Relaxed structures: Ag2SnSe2Te

Films of Ag2SnSe2Te with (010) faces were cut to different thicknesses. Each has the bulk's composition, and bare surfaces. Indices refer to the conventional cell of the ordered crystal (Cmc21). The in-plane lattice was held at the bulk's, and all atoms relaxed.

The (010) surface of Ag2SnSe2Te (Cmc21), 3.8 Å film, relaxed in HSE06:
12
Lattice="12.9466 0 0 0 7.2804 0 0 0 14.3861" pbc="T T F"
Te 6.473 1.31 6.155
Se 2.109 1.137 6.323
Se 10.838 1.137 6.323
Sn 0 0.038 6.989
Ag 4.284 7.165 7.054
Ag 8.663 7.165 7.054
Ag 2.189 3.525 7.332
Ag 10.757 3.525 7.332
Sn 6.473 3.678 7.397
Se 4.365 4.777 8.063
Se 8.582 4.777 8.063
Te 0 4.951 8.231

The (010) surface of Ag2SnSe2Te (Cmc21), 3.8 Å film, relaxed in PBEsol:
12
Lattice="12.7444 0 0 0 7.1859 0 0 0 14.3861" pbc="T T F"
Te 6.372 1.244 6.199
Se 2.138 1.154 6.306
Se 10.607 1.154 6.306
Sn 0 0.046 6.955
Ag 4.205 7.061 7.06
Ag 8.54 7.061 7.06
Ag 2.167 3.468 7.326
Ag 10.577 3.468 7.326
Sn 6.372 3.638 7.431
Se 4.234 4.747 8.08
Se 8.51 4.747 8.08
Te 0 4.837 8.187

The (010) surface of Ag2SnSe2Te (Cmc21), 3.8 Å film, relaxed in r2SCAN:
12
Lattice="12.8907 0 0 0 7.2792 0 0 0 14.3861" pbc="T T F"
Te 6.445 1.293 6.172
Se 2.123 1.147 6.326
Se 10.768 1.147 6.326
Sn 0 0.041 6.981
Ag 4.264 7.161 7.064
Ag 8.626 7.161 7.064
Ag 2.181 3.521 7.322
Ag 10.71 3.521 7.322
Sn 6.445 3.68 7.405
Se 4.323 4.786 8.061
Se 8.568 4.786 8.061
Te 0 4.932 8.214

The (010) surface of Ag2SnSe2Te (Cmc21), 7.5 Å film, relaxed in HSE06:
24
Lattice="12.9466 0 0 0 7.2804 0 0 0 18.1442" pbc="T T F"
Se 2.114 0.708 6.531
Se 10.833 0.708 6.531
Ag 2.452 3.198 7.077
Ag 10.495 3.198 7.077
Se 4.391 4.885 7.115
Se 8.555 4.885 7.115
Te 6.473 0.937 7.482
Te 0 4.555 7.699
Sn 0 0.146 7.753
Sn 6.473 3.704 7.953
Ag 3.61 0.849 8.588
Ag 9.336 0.849 8.588
Ag 3.61 4.49 9.556
Ag 9.336 4.49 9.556
Sn 6.473 0.064 10.192
Te 0 0.914 10.445
Sn 0 3.786 10.391
Te 6.473 4.578 10.662
Se 4.391 1.245 11.029
Se 8.555 1.245 11.029
Ag 2.452 6.838 11.067
Ag 10.495 6.838 11.067
Se 2.114 4.349 11.613
Se 10.833 4.349 11.613

The (010) surface of Ag2SnSe2Te (Cmc21), 7.5 Å film, relaxed in PBEsol:
24
Lattice="12.7444 0 0 0 7.1859 0 0 0 18.1442" pbc="T T F"
Se 2.131 0.721 6.56
Se 10.613 0.721 6.56
Se 4.293 4.881 7.13
Se 8.451 4.881 7.13
Ag 2.432 3.153 7.235
Ag 10.312 3.153 7.235
Te 6.372 0.824 7.47
Te 0 4.44 7.652
Sn 0 0.123 7.785
Sn 6.372 3.616 7.927
Ag 3.61 0.869 8.586
Ag 9.135 0.869 8.586
Ag 3.61 4.462 9.558
Ag 9.135 4.462 9.558
Sn 6.372 0.023 10.217
Sn 0 3.716 10.36
Te 0 0.847 10.492
Te 6.372 4.416 10.674
Ag 2.432 6.746 10.909
Ag 10.312 6.746 10.909
Se 4.293 1.288 11.014
Se 8.451 1.288 11.014
Se 2.131 4.314 11.584
Se 10.613 4.314 11.584

The (010) surface of Ag2SnSe2Te (Cmc21), 7.5 Å film, relaxed in r2SCAN:
24
Lattice="12.8907 0 0 0 7.2792 0 0 0 18.1442" pbc="T T F"
Se 2.119 0.709 6.544
Se 10.772 0.709 6.544
Se 4.367 4.903 7.089
Se 8.524 4.903 7.089
Ag 2.467 3.176 7.172
Ag 10.423 3.176 7.172
Te 6.445 0.928 7.474
Te 0 4.519 7.67
Sn 0 0.117 7.766
Sn 6.445 3.709 7.942
Ag 3.582 0.885 8.618
Ag 9.309 0.885 8.618
Ag 3.582 4.524 9.526
Ag 9.309 4.524 9.526
Sn 6.445 0.069 10.202
Sn 0 3.756 10.378
Te 0 0.879 10.474
Te 6.445 4.567 10.67
Ag 2.467 6.815 10.972
Ag 10.423 6.815 10.972
Se 4.367 1.264 11.055
Se 8.524 1.264 11.055
Se 2.119 4.349 11.6
Se 10.772 4.349 11.6

The (010) surface of Ag2SnSe2Te (Cmc21), 11.3 Å film, relaxed in HSE06:
36
Lattice="12.9466 0 0 0 7.2804 0 0 0 21.9022" pbc="T T F"
Te 6.473 1.15 6.173
Se 2.1 0.851 6.388
Se 10.847 0.851 6.388
Ag 2.408 3.25 7.206
Ag 10.539 3.25 7.206
Sn 6.473 3.549 7.278
Sn 0 0.318 7.635
Te 0 4.712 7.746
Se 4.39 4.83 7.716
Se 8.557 4.83 7.716
Ag 4.313 0.375 7.776
Ag 8.633 0.375 7.776
Ag 4.226 3.703 10.152
Ag 8.72 3.703 10.152
Te 0 1.142 10.333
Se 4.323 1.035 10.357
Se 8.624 1.035 10.357
Sn 0 3.978 10.441
Sn 6.473 0.338 11.462
Se 2.15 4.675 11.545
Se 10.796 4.675 11.545
Te 6.473 4.783 11.569
Ag 2.247 0.062 11.75
Ag 10.7 0.062 11.75
Ag 2.16 4.015 14.126
Ag 10.787 4.015 14.126
Te 6.473 1.071 14.156
Se 2.083 1.19 14.186
Se 10.863 1.19 14.186
Sn 6.473 3.959 14.268
Sn 0 7.189 14.624
Ag 4.066 6.89 14.696
Ag 8.881 6.89 14.696
Se 4.374 4.491 15.514
Se 8.573 4.491 15.514
Te 0 4.79 15.729

The (010) surface of Ag2SnSe2Te (Cmc21), 11.3 Å film, relaxed in PBEsol:
36
Lattice="12.7444 0 0 0 7.1859 0 0 0 21.9022" pbc="T T F"
Te 6.372 1.105 6.416
Se 2.1 0.849 6.48
Se 10.644 0.849 6.48
Ag 2.447 3.156 7.438
Ag 10.298 3.156 7.438
Sn 6.372 3.516 7.566
Sn 0 0.239 7.734
Te 0 4.539 7.69
Se 4.269 4.908 7.709
Se 8.476 4.908 7.709
Ag 4.189 0.476 7.946
Ag 8.555 0.476 7.946
Ag 4.201 3.594 9.966
Ag 8.543 3.594 9.966
Te 0 1.055 10.442
Sn 0 3.897 10.415
Se 4.156 1.03 10.469
Se 8.588 1.03 10.469
Se 2.216 4.623 11.433
Se 10.529 4.623 11.433
Sn 6.372 0.304 11.487
Te 6.372 4.648 11.46
Ag 2.171 0.001 11.936
Ag 10.573 0.001 11.936
Ag 2.183 4.069 13.956
Ag 10.561 4.069 13.956
Te 6.372 0.946 14.212
Se 2.104 1.315 14.193
Se 10.641 1.315 14.193
Sn 6.372 3.832 14.168
Sn 0 7.109 14.336
Ag 3.925 6.749 14.464
Ag 8.819 6.749 14.464
Se 4.272 4.442 15.422
Se 8.473 4.442 15.422
Te 0 4.698 15.486

The (010) surface of Ag2SnSe2Te (Cmc21), 11.3 Å film, relaxed in r2SCAN:
36
Lattice="12.8907 0 0 0 7.2792 0 0 0 21.9022" pbc="T T F"
Te 6.445 1.161 6.289
Se 2.089 0.845 6.429
Se 10.802 0.845 6.429
Ag 2.488 3.184 7.363
Ag 10.403 3.184 7.363
Sn 6.445 3.595 7.359
Sn 0 0.251 7.692
Te 0 4.638 7.687
Se 4.354 4.932 7.675
Se 8.537 4.932 7.675
Ag 4.25 0.499 7.878
Ag 8.641 0.499 7.878
Ag 4.218 3.641 9.995
Ag 8.673 3.641 9.995
Te 0 1.092 10.398
Sn 0 3.939 10.401
Se 4.26 1.026 10.452
Se 8.63 1.026 10.452
Sn 6.445 0.299 11.501
Se 2.185 4.665 11.45
Te 6.445 4.731 11.505
Se 10.706 4.665 11.45
Ag 2.228 0.002 11.908
Ag 10.663 0.002 11.908
Ag 2.195 4.139 14.024
Ag 10.695 4.139 14.024
Te 6.445 0.998 14.216
Se 2.091 1.292 14.227
Se 10.799 1.292 14.227
Sn 6.445 3.891 14.21
Ag 3.957 6.824 14.54
Ag 8.933 6.824 14.54
Sn 0 7.234 14.543
Se 4.357 4.485 15.473
Se 8.534 4.485 15.473
Te 0 4.8 15.614
